Trigonal SrPdH6 from first principles

This crystal was built from SrNiH6 (R-3m) by replacing Ni by Pd.

Structure relaxed by HSE06 in the program VASP. Also run on that structure: RPA@r2SCAN (VASP). Relaxed separately: r2SCAN (VASP).

Computing times, on virtual CPUs of a shared Intel Xeon server
Method | k-points | One run
HSE06 (VASP) | 3×3×3 | 2.5 min on 1 CPU
r2SCAN (VASP) | 6×6×6 | 2.4 min on 1 CPU
rMS-RPBEl (VASP) | 6×6×6 | 2.7 min on 1 CPU
DSH (VASP) | 4×4×4 | 4.5 min on 2 CPUs
RPA@r2SCAN (VASP) | n/a | 28 min on 8 CPUs
HSE06+BSE (VASP) | 7×7×7 | 13 min on 16 CPUs
One run is the wall time to compute the 8-atom cell from scratch, at fixed geometry with those k-points, plus any analysis of its bands, orbitals and charges, which differs between methods. One run of DSH (VASP) leaves out the run for its permittivity. Semilocal runs correct the energies, forces and stresses of HSE06 (VASP) for a coarse k-mesh, and a single run's time leaves them out. The time of a method with +BSE in its name includes its semilocal bands and screening, but not the run whose gap it borrows. The RPA's time for a cell covers about twenty starts of its program, on the primitive cell and several k-meshes, which count as one run.

The RPA's numerical error is about 5 meV per atom in a crystal with a clear gap and 15 in one without, or at times three times that, so it doesn't resolve smaller differences. Optical values are for the mean permittivity over polarisations, from direct transitions, broadened by 0.1 eV or more, and lack excitons, local fields and phonons. They have a k-mesh of their own (16×16×16), which can leave them a few per cent off. For HSE06 they come from its own bands, often on a coarser mesh. The onset of absorption is not the band gap. In tests on known crystals, it was typically 23% too low in PBEsol and 8% too low in r2SCAN, but 9% too high with the hybrid HSE06. In tests on transparent crystals, the index at 589 nm was typically 11% too high in PBEsol and 6% too high in r2SCAN, and 3 or 4% off with the hybrid HSE06. The HSE06 k-mesh is coarse, which can put its gap about 0.05 eV off.

The crystal is trigonal (R-3m). Its primitive cell in fractional coordinates:
a, b, c = 4.966, 4.966, 4.966 Å; α, β, γ = 58.22°, 58.22°, 58.22°
H 0.587 0.1071 0.587
H 0.413 0.8929 0.413
H 0.587 0.587 0.1071
H 0.413 0.413 0.8929
H 0.1071 0.587 0.587
H 0.8929 0.413 0.413
Pd 0.5 0.5 0.5
Sr 0 0 0

Band gap (eV): HSE06 gives 2.77, r2SCAN gives 2.21
Formation energy (eV/atom): HSE06 gives −0.295, r2SCAN gives −0.310, RPA@r2SCAN gives −0.227
Volume per atom (Å³): HSE06 gives 10.39, r2SCAN gives 10.35
Onset of strong absorption (10 per μm), in eV: HSE06 gives 3.64, r2SCAN gives 2.98
Reflectance at 589 nm (%): HSE06 gives 15.3, r2SCAN gives 18.9
Refractive index at 589 nm: HSE06 gives 2.28, r2SCAN gives 2.54

In HSE06 the gap is indirect; the valence edge is mainly H s and Pd p. Local-orbital LDA in the program SIESTA disagrees on the band gap, giving 1.22 eV. PBEsol in the program VASP disagrees on the reflectance at 589 nm, giving 27.4%. Excitons were added by the Bethe-Salpeter equation (HSE06+BSE, in VASP), on r2SCAN bands moved rigidly to the gap of HSE06. The equation's k-mesh and limited bands can put its refractive index 5% off, or 10% near the absorption edge. HSE06's gap is often 1 to 3 eV too narrow in a wide-gap crystal, and about 1 eV in a thin film, which puts the excitons too low by as much, and an index up to 15% too high. In HSE06+BSE, the mean refractive index at 589 nm is 2.67.

At 0 K, PBEsol in the program VASP finds no imaginary vibration at the zone centre.